Relaxed structures: Pd6GeSi2

A uniaxial stress strained Pd6GeSi2 along [11-20]. Positive strain is tensile. Indices refer to the conventional cell of the ordered crystal (P-62m). The atoms and the rest of the lattice relaxed, so that the only stress is the imposed one.

Pd6GeSi2 (P-62m), relaxed in LDA (GPAW):
{"group": "P-62m", "cell": {"a": 6.493, "c": 3.425}, "sites": [["Ge", "1b", 0, 0, 0.5], ["Pd", "3f", 0, 0.7255, 0], ["Pd", "3g", 0, 0.394, 0.5], ["Si", "2c", "1/3", "2/3", 0]]}

Pd6GeSi2 (P-62m), relaxed in LAK (VASP):
{"group": "P-62m", "cell": {"a": 6.632, "c": 3.61}, "sites": [["Ge", "1b", 0, 0, 0.5], ["Pd", "3f", 0, 0.7271, 0], ["Pd", "3g", 0, 0.3972, 0.5], ["Si", "2c", "1/3", "2/3", 0]]}

Pd6GeSi2 (P-62m), +0.5% uniaxial strain along [11-20], relaxed in r2SCAN (VASP):
{"group": "Amm2", "cell": {"a": 3.51, "b": 11.318, "c": 6.579}, "sites": [["Ge", "2b", 0.5, 0, 0.0006], ["Pd", "2a", 0, 0, 0.2741], ["Pd", "2b", 0.5, 0, 0.6047], ["Pd", "4d", 0, 0.1367, 0.8635], ["Pd", "4e", 0.5, 0.1983, 0.196], ["Si", "4d", 0, 0.1666, 0.5008]]}

Pd6GeSi2 (P-62m), +0.5% uniaxial strain along [11-20], relaxed in PBEsol (VASP):
{"group": "Amm2", "cell": {"a": 3.435, "b": 11.32, "c": 6.579}, "sites": [["Ge", "2a", 0, 0, 0.0005], ["Pd", "2a", 0, 0, 0.6059], ["Pd", "2b", 0.5, 0, 0.2752], ["Pd", "4d", 0, 0.1974, 0.1959], ["Pd", "4e", 0.5, 0.1373, 0.8627], ["Si", "4e", 0.5, 0.1666, 0.5006]]}

Pd6GeSi2 (P-62m), +0.5% uniaxial strain along [11-20], relaxed in LAK (VASP):
{"group": "Amm2", "cell": {"a": 3.606, "b": 11.442, "c": 6.668}, "sites": [["Ge", "2b", 0.5, 0, 0.0015], ["Pd", "2a", 0, 0, 0.2742], ["Pd", "2b", 0.5, 0, 0.6031], ["Pd", "4d", 0, 0.1362, 0.8641], ["Pd", "4e", 0.5, 0.1999, 0.1951], ["Si", "4d", 0, 0.1666, 0.5014]]}

Pd6GeSi2 (P-62m), +1% uniaxial strain along [11-20], relaxed in r2SCAN (VASP):
{"group": "Amm2", "cell": {"a": 3.5, "b": 11.298, "c": 6.611}, "sites": [["Ge", "2b", 0.5, 0, 0.0013], ["Pd", "2a", 0, 0, 0.2751], ["Pd", "2b", 0.5, 0, 0.6051], ["Pd", "4d", 0, 0.1367, 0.8636], ["Pd", "4e", 0.5, 0.1989, 0.194], ["Si", "4d", 0, 0.1665, 0.5017]]}

Pd6GeSi2 (P-62m), +1% uniaxial strain along [11-20], relaxed in PBEsol (VASP):
{"group": "Amm2", "cell": {"a": 3.426, "b": 11.303, "c": 6.612}, "sites": [["Ge", "2b", 0.5, 0, 0.001], ["Pd", "2a", 0, 0, 0.2762], ["Pd", "2b", 0.5, 0, 0.6064], ["Pd", "4d", 0, 0.1375, 0.8625], ["Pd", "4e", 0.5, 0.1976, 0.1945], ["Si", "4d", 0, 0.1665, 0.5012]]}

Pd6GeSi2 (P-62m), +1% uniaxial strain along [11-20], relaxed in LAK (VASP):
{"group": "Amm2", "cell": {"a": 3.612, "b": 11.377, "c": 6.701}, "sites": [["Ge", "2b", 0.5, 0, 0.0035], ["Pd", "2a", 0, 0, 0.2756], ["Pd", "2b", 0.5, 0, 0.6037], ["Pd", "4d", 0, 0.136, 0.8651], ["Pd", "4e", 0.5, 0.2022, 0.19], ["Si", "4d", 0, 0.1663, 0.5035]]}

Pd6GeSi2 (P-62m), +1.5% uniaxial strain along [11-20], relaxed in r2SCAN (VASP):
{"group": "Amm2", "cell": {"a": 3.492, "b": 11.274, "c": 6.644}, "sites": [["Ge", "2b", 0.5, 0, 0.002], ["Pd", "2a", 0, 0, 0.2761], ["Pd", "2b", 0.5, 0, 0.6056], ["Pd", "4d", 0, 0.1368, 0.8638], ["Pd", "4e", 0.5, 0.1995, 0.1918], ["Si", "4d", 0, 0.1663, 0.5026]]}

Pd6GeSi2 (P-62m), +1.5% uniaxial strain along [11-20], relaxed in PBEsol (VASP):
{"group": "Amm2", "cell": {"a": 3.416, "b": 11.285, "c": 6.645}, "sites": [["Ge", "2b", 0.5, 0, 0.0016], ["Pd", "2a", 0, 0, 0.2771], ["Pd", "2b", 0.5, 0, 0.6068], ["Pd", "4d", 0, 0.1376, 0.8624], ["Pd", "4e", 0.5, 0.1978, 0.1931], ["Si", "4d", 0, 0.1664, 0.5018]]}

Pd6GeSi2 (P-62m), +1.5% uniaxial strain along [11-20], relaxed in LDA (GPAW):
{"group": "Amm2", "cell": {"a": 3.399, "b": 11.189, "c": 6.59}, "sites": [["Ge", "2b", 0.5, 0, 0.0016], ["Pd", "2a", 0, 0, 0.2771], ["Pd", "2b", 0.5, 0, 0.6071], ["Pd", "4d", 0, 0.1376, 0.8625], ["Pd", "4e", 0.5, 0.1977, 0.1928], ["Si", "4d", 0, 0.1664, 0.5019]]}

Pd6GeSi2 (P-62m), +1.5% uniaxial strain along [11-20], relaxed in LAK (VASP):
{"group": "Amm2", "cell": {"a": 3.613, "b": 11.332, "c": 6.734}, "sites": [["Ge", "2b", 0.5, 0, 0.0048], ["Pd", "2a", 0, 0, 0.2766], ["Pd", "2b", 0.5, 0, 0.6038], ["Pd", "4d", 0, 0.1358, 0.866], ["Pd", "4e", 0.5, 0.2039, 0.1863], ["Si", "4d", 0, 0.1661, 0.5052]]}

Pd6GeSi2 (P-62m), +1.5% uniaxial strain along [11-20], other dimensions held, relaxed in r2SCAN (VASP):
{"group": "Amm2", "cell": {"a": 3.519, "b": 11.338, "c": 6.644}, "sites": [["Ge", "2b", 0.5, 0, 0.0016], ["Pd", "2a", 0, 0, 0.2759], ["Pd", "2b", 0.5, 0, 0.6058], ["Pd", "4d", 0, 0.1369, 0.8636], ["Pd", "4e", 0.5, 0.1992, 0.1925], ["Si", "4d", 0, 0.1664, 0.5021]]}

Pd6GeSi2 (P-62m), +1.5% uniaxial strain along [11-20], other dimensions held, relaxed in PBEsol (VASP):
{"group": "Amm2", "cell": {"a": 3.445, "b": 11.339, "c": 6.645}, "sites": [["Ge", "2b", 0.5, 0, 0.0012], ["Pd", "2a", 0, 0, 0.2767], ["Pd", "2b", 0.5, 0, 0.6067], ["Pd", "4d", 0, 0.1376, 0.8625], ["Pd", "4e", 0.5, 0.1978, 0.1936], ["Si", "4d", 0, 0.1665, 0.5015]]}

Pd6GeSi2 (P-62m), +1.5% uniaxial strain along [11-20], other dimensions held, relaxed in LAK (VASP):
{"group": "Amm2", "cell": {"a": 3.606, "b": 11.491, "c": 6.734}, "sites": [["Ge", "2b", 0.5, 0, 0.0041], ["Pd", "2a", 0, 0, 0.2769], ["Pd", "2b", 0.5, 0, 0.6048], ["Pd", "4d", 0, 0.1365, 0.8644], ["Pd", "4e", 0.5, 0.2015, 0.1896], ["Si", "4d", 0, 0.1666, 0.5031]]}
